Relaxed structures: Sr2WO5

In Sr2WO5, every Sr atom was replaced by Ba or Pb. Each began in the structure of Sr2WO5, and the atoms and the lattice relaxed within its symmetry.

Ba2WO5 (Pnma), relaxed in PBE (VASP):
{"group": "Pnma", "cell": {"a": 7.541, "b": 5.8, "c": 11.672}, "sites": [["Ba", "4c", 0.0234, 0.25, 0.2137], ["Ba", "4c", 0.1779, 0.75, 0.4158], ["O", "4a", 0, 0, 0], ["O", "4c", 0.0294, 0.75, 0.1947], ["O", "4c", 0.2273, 0.25, 0.4077], ["O", "8d", 0.177, 0.0107, 0.6127], ["W", "4c", 0.1775, 0.75, 0.0644]]}

Ba2WO5 (Pnma), held on the lattice of Sr2WO5, relaxed in PBE (VASP):
{"group": "Pnma", "cell": {"a": 7.33, "b": 5.6, "c": 11.052}, "sites": [["Ba", "4c", 0.0181, 0.25, 0.2159], ["Ba", "4c", 0.1748, 0.75, 0.4158], ["O", "4a", 0, 0, 0], ["O", "4c", 0.0173, 0.75, 0.2011], ["O", "4c", 0.2154, 0.25, 0.4101], ["O", "8d", 0.1759, 0.0032, 0.6224], ["W", "4c", 0.178, 0.75, 0.0699]]}
